TaNbMoRh (P4mm)

The starting structure is a calculated one from the Alexandria database (agm005211246).

We optimised the atoms and lattice with plane-wave r2SCAN in our DFT code, keeping the symmetry. For comparison we relaxed it with the hybrid HSE06 (our DFT code).

Computing times, on virtual CPUs of a shared AMD EPYC server
Method | k-points | One run
r2SCAN (our DFT code) | 12×12×6 | 57 s on 1 CPU
SCAN (VASP) | 12×12×6 | not given
HSEsol (our DFT code) | 10×10×5 | 50 s on 4 CPUs
HSE06 (our DFT code) | 10×10×5 | 56 s on 4 CPUs
One run is the wall time to compute the 4-atom cell from scratch, at fixed geometry with those k-points, plus any analysis of its bands, orbitals and charges, which differs between methods.

The plasma energy is the unscreened one, from the bands' slopes on the Fermi surface, which was sampled on a fine grid of its own, and not on the k-mesh. It is not the plasmon's energy, which is shifted by transitions between bands. Among metals that have been measured, Drude fits to optical data mostly come within 10% of such values for simple and noble metals. They are up to about 40% lower for transition metals and their compounds, and lower still for strongly correlated ones. The mean over directions is a root mean square. Spin-orbit coupling can matter with Ta: in tests on metals with 5d elements, it lowered the plasma energy by 5% typically and 17% at most. The product ρλ of resistivity and mean free path follows from the Fermi surface alone, which was sampled on a fine grid of its own, and not on the k-mesh. It assumes one mean free path λ for all electrons, and gives neither ρ nor λ by itself. The smaller it is, the less resistivity a thin film's or wire's surfaces add. As a guide to real films it is rough: among metals that have been measured, fits to resistivity against thickness match it for some, and are larger for most, at times tenfold. The mean over directions is a harmonic one. Spin-orbit coupling can matter with Ta: in tests on W and Pt, it raised ρλ by 10 to 25%. HSE06 tends to make a metal's bands too wide and its moments too large, so a GGA is often nearer to measurement.

The crystal is tetragonal (P4mm). Its primitive cell in POSCAR format:
TaNbMoRh
1.0
3.2157 0 0
0 3.2157 0
0 0 6.3038
Nb Mo Rh Ta
1 1 1 1
Direct
0 0 0.4892
0.5 0.5 0.2457
0.5 0.5 0.7493
0 0 0.9996

Property | Method and value
Formation energy (eV/atom) | r2SCAN gives −0.322, HSE06 gives −0.396
Volume per atom (Å³) | r2SCAN gives 16.30, HSE06 gives 16.14
Drude plasma energy (mean over directions), in eV | r2SCAN gives 5.07
Resistivity times mean free path, ρλ (mean over directions), in 10⁻¹⁶ Ω m² | r2SCAN gives 9.5

It has no band gap in r2SCAN. It has none in HSEsol or HSE06 either.

At 0 K, PBEsol in our DFT code finds an imaginary vibration in a supercell of 128 atoms, which may only come from too few k-points, though HSE06 finds no imaginary vibration at the zone centre.